Relaxed structures: TiS3

In TiS3, every Ti atom was replaced by Zr or Hf. Each began in the structure of TiS3, and the atoms and the lattice relaxed within its symmetry.

TiS3 (P21/m), relaxed in PBE+D3(BJ) (VASP):
{"group": "P2_1/m", "cell": {"a": 4.898, "b": 3.375, "c": 8.667, "beta": 97.14}, "sites": [["S", "2e", 0.1185, 0.25, 0.8318], ["S", "2e", 0.2381, 0.25, 0.4484], ["S", "2e", 0.4658, 0.75, 0.1745], ["Ti", "2e", 0.2839, 0.75, 0.6551]]}

TiS3 (P21/m), relaxed in optB88-vdW (SIESTA):
{"group": "P2_1/m", "cell": {"a": 5.034, "b": 3.42, "c": 8.785, "beta": 97.43}, "sites": [["S", "2e", 0.1196, 0.25, 0.8303], ["S", "2e", 0.2377, 0.25, 0.4487], ["S", "2e", 0.4656, 0.75, 0.1757], ["Ti", "2e", 0.2842, 0.75, 0.6542]]}

ZrS3 (P21/m), relaxed in PBE+D3(BJ) (VASP):
{"group": "P2_1/m", "cell": {"a": 5.084, "b": 3.609, "c": 8.891, "beta": 97.02}, "sites": [["S", "2e", 0.1218, 0.25, 0.8362], ["S", "2e", 0.2377, 0.25, 0.4441], ["S", "2e", 0.4712, 0.75, 0.169], ["Zr", "2e", 0.2833, 0.75, 0.6564]]}

HfS3 (P21/m), relaxed in PBE+D3(BJ) (VASP):
{"group": "P2_1/m", "cell": {"a": 5.045, "b": 3.573, "c": 8.876, "beta": 97.12}, "sites": [["Hf", "2e", 0.2839, 0.75, 0.6564], ["S", "2e", 0.1192, 0.25, 0.8342], ["S", "2e", 0.2378, 0.25, 0.4452], ["S", "2e", 0.4682, 0.75, 0.17]]}

ZrS3 (P21/m), held on the lattice of TiS3, relaxed in PBE+D3(BJ) (VASP):
{"group": "P2_1/m", "cell": {"a": 4.898, "b": 3.375, "c": 8.666, "beta": 97.14}, "sites": [["S", "2e", 0.124, 0.25, 0.8539], ["S", "2e", 0.2367, 0.25, 0.4389], ["S", "2e", 0.4536, 0.75, 0.1579], ["Zr", "2e", 0.2845, 0.75, 0.6624]]}
